Relaxed structures: BaIn2Te4

One point defect at a time was put into BaIn2Te4: Te-on-In antisite; Te vacancy. The perfect cell has 28 atoms. Its lattice was held, and the atoms relaxed.

BaIn2Te4 (I422), relaxed in r2SCAN+D3(BJ)-ATM:
{"group": "I422", "cell": {"a": 8.601, "c": 7.132}, "sites": [["Ba", "2a", 0, 0, 0], ["In", "4c", 0, 0.5, 0], ["Te", "8j", 0.1792, 0.3208, 0.25]]}

A neutral Te-on-In antisite in BaIn2Te4 (I422), 28-atom cell, spin-polarized, relaxed in HSE06:
{"group": "F222", "cell": {"a": 14.291, "b": 17.334, "c": 17.334}, "sites": [["Ba", "8g", 0, 0, 0.2539], ["Ba", "8h", 0.25, 0.25, 0.5037], ["In", "4a", 0, 0, 0], ["In", "4c", 0.25, 0.25, 0.25], ["In", "4d", 0.25, 0.25, 0.75], ["In", "8e", 0.2441, 0, 0], ["In", "8j", 0.0004, 0.25, 0.25], ["Te", "4b", 0, 0, 0.5], ["Te", "16k", 0.1223, 0.0883, 0.909], ["Te", "16k", 0.125, 0.1611, 0.6614], ["Te", "16k", 0.1257, 0.1607, 0.1616], ["Te", "16k", 0.1387, 0.0954, 0.4125]]}

A neutral Te-on-In antisite in BaIn2Te4 (I422), 28-atom cell, spin-polarized, relaxed in PBEsol:
{"group": "F222", "cell": {"a": 14.082, "b": 16.942, "c": 16.942}, "sites": [["Ba", "8g", 0, 0, 0.2479], ["Ba", "8h", 0.25, 0.25, 0.0022], ["In", "4b", 0, 0, 0.5], ["In", "4c", 0.25, 0.25, 0.25], ["In", "4d", 0.25, 0.25, 0.75], ["In", "8e", 0.2429, 0, 0.5], ["In", "8j", 0.0009, 0.25, 0.75], ["Te", "4a", 0, 0, 0], ["Te", "16k", 0.1219, 0.093, 0.4066], ["Te", "16k", 0.125, 0.1579, 0.1574], ["Te", "16k", 0.1284, 0.1566, 0.6576], ["Te", "16k", 0.1406, 0.0934, 0.9037]]}

A neutral Te-on-In antisite in BaIn2Te4 (I422), 28-atom cell, spin-polarized, relaxed in r2SCAN:
{"group": "F222", "cell": {"a": 14.337, "b": 17.366, "c": 17.366}, "sites": [["Ba", "8g", 0, 0, 0.246], ["Ba", "8h", 0.25, 0.25, 0.0033], ["In", "4b", 0, 0, 0.5], ["In", "4c", 0.25, 0.25, 0.25], ["In", "4d", 0.25, 0.25, 0.75], ["In", "8e", 0.2436, 0, 0.5], ["In", "8j", 0.0003, 0.25, 0.75], ["Te", "4a", 0, 0, 0], ["Te", "16k", 0.1221, 0.0888, 0.409], ["Te", "16k", 0.1251, 0.1609, 0.1611], ["Te", "16k", 0.1258, 0.1606, 0.6615], ["Te", "16k", 0.1398, 0.0948, 0.911]]}

A neutral Te-on-In antisite in BaIn2Te4 (I422), 28-atom cell, spin-polarized, relaxed in r2SCAN+D3(BJ)-ATM:
{"group": "F222", "cell": {"a": 14.264, "b": 17.202, "c": 17.202}, "sites": [["Ba", "8g", 0, 0, 0.2459], ["Ba", "8h", 0.25, 0.25, 0.003], ["In", "4b", 0, 0, 0.5], ["In", "4c", 0.25, 0.25, 0.25], ["In", "4d", 0.25, 0.25, 0.75], ["In", "8e", 0.2438, 0, 0.5], ["In", "8j", 0.0002, 0.25, 0.75], ["Te", "4a", 0, 0, 0], ["Te", "16k", 0.1222, 0.0897, 0.4082], ["Te", "16k", 0.125, 0.1602, 0.16], ["Te", "16k", 0.1258, 0.1597, 0.6606], ["Te", "16k", 0.1398, 0.0951, 0.9094]]}

A neutral Te vacancy in BaIn2Te4 (I422), 28-atom cell, relaxed in HSE06:
27
Lattice="0 -8.6668 7.1457 -8.6668 0 7.1457 -8.6668 0 -7.1457" pbc="T T T"
In -13.017 -0.051 -3.478
Te -7.1 -2.8 -1.769
Te -11.587 -1.554 -1.576
In -4.384 -0.016 -0.094
In -8.676 -4.332 -0.003
In -13.061 -0.022 0.35
Te -11.533 -7.2 1.786
Te -7.155 -5.896 1.777
Te -10.23 -2.821 1.796
Te -1.439 -2.687 1.814
Te -5.86 -1.527 1.786
In -13.022 -0.06 3.223
Ba -4.309 -4.348 3.53
In -17.282 -4.327 3.561
In -8.665 -4.343 3.576
Ba -12.947 -4.45 3.768
Te -5.888 -7.254 5.149
Te -11.519 -1.508 5.203
Te -1.54 -5.826 5.325
Te -7.134 -2.767 5.342
Te -10.16 -5.873 5.394
Te -14.508 -7.186 5.515
Ba -8.682 -8.643 7.189
In -8.66 -4.281 7.158
Te -11.253 -6.92 8.932
Te -7.021 -5.773 8.905
Ba -8.783 -8.614 14.096

A neutral Te vacancy in BaIn2Te4 (I422), 28-atom cell, relaxed in PBEsol:
27
Lattice="0 -8.4709 7.0411 -8.4709 0 7.0411 -8.4709 0 -7.0411" pbc="T T T"
In -12.718 -0.039 -3.432
Te -6.892 -2.694 -1.735
Te -11.275 -1.571 -1.558
In -4.275 -0.012 -0.089
In -8.493 -4.25 -0.007
In -12.797 -0.033 0.326
Te -11.211 -6.975 1.76
Te -6.932 -5.811 1.757
Te -10.047 -2.697 1.763
Te -1.467 -2.58 1.807
Te -5.774 -1.538 1.76
In -12.739 -0.091 3.194
In -8.486 -4.257 3.527
In -16.889 -4.247 3.51
Ba -4.214 -4.236 3.485
Ba -12.664 -4.304 3.657
Te -5.806 -7.039 5.079
Te -11.181 -1.517 5.149
Te -1.557 -5.774 5.24
Te -10.01 -5.792 5.322
Te -6.93 -2.657 5.256
Te -14.224 -6.946 5.412
Ba -8.471 -8.45 7.077
In -8.483 -4.183 7.051
Te -10.978 -6.743 8.801
Te -6.816 -5.702 8.755
Ba -8.54 -8.429 13.946

A neutral Te vacancy in BaIn2Te4 (I422), 28-atom cell, relaxed in r2SCAN:
27
Lattice="0 -8.6828 7.1683 -8.6828 0 7.1683 -8.6828 0 -7.1683" pbc="T T T"
In -13.04 -0.044 -3.493
Te -7.111 -2.798 -1.784
Te -11.603 -1.558 -1.593
In -4.385 -0.016 -0.091
In -8.685 -4.336 -0.006
In -13.107 -0.042 0.345
Te -11.545 -7.204 1.792
Te -7.16 -5.901 1.785
Te -10.242 -2.819 1.799
Te -1.447 -2.692 1.824
Te -5.872 -1.531 1.792
In -13.066 -0.083 3.239
Ba -4.315 -4.353 3.546
In -17.314 -4.34 3.573
In -8.678 -4.344 3.59
Ba -12.971 -4.443 3.764
Te -5.9 -7.262 5.177
Te -11.528 -1.514 5.231
Te -1.542 -5.842 5.347
Te -10.184 -5.884 5.405
Te -7.139 -2.769 5.369
Te -14.538 -7.186 5.522
Ba -8.694 -8.657 7.207
In -8.681 -4.29 7.18
Te -7.034 -5.788 8.929
Te -11.299 -6.958 8.96
Ba -8.784 -8.63 14.156

A neutral Te vacancy in BaIn2Te4 (I422), 28-atom cell, relaxed in r2SCAN+D3(BJ)-ATM:
27
Lattice="0 -8.6009 7.1321 -8.6009 0 7.1321 -8.6009 0 -7.1321" pbc="T T T"
In -12.911 -0.041 -3.478
Te -7.035 -2.754 -1.782
Te -11.48 -1.561 -1.585
In -4.341 -0.01 -0.088
In -8.608 -4.294 -0.008
In -12.995 -0.052 0.34
Te -11.416 -7.116 1.783
Te -7.074 -5.855 1.773
Te -10.156 -2.773 1.793
Te -1.448 -2.653 1.821
Te -5.827 -1.527 1.783
In -12.953 -0.093 3.226
Ba -4.276 -4.308 3.529
In -17.154 -4.309 3.555
In -8.595 -4.307 3.574
Ba -12.856 -4.381 3.722
Te -5.861 -7.179 5.151
Te -11.402 -1.508 5.21
Te -1.544 -5.81 5.324
Te -7.055 -2.735 5.348
Te -10.111 -5.844 5.374
Te -14.41 -7.102 5.488
In -8.61 -4.253 7.143
Ba -8.609 -8.576 7.169
Te -11.19 -6.889 8.915
Te -6.953 -5.749 8.877
Ba -8.682 -8.555 14.108
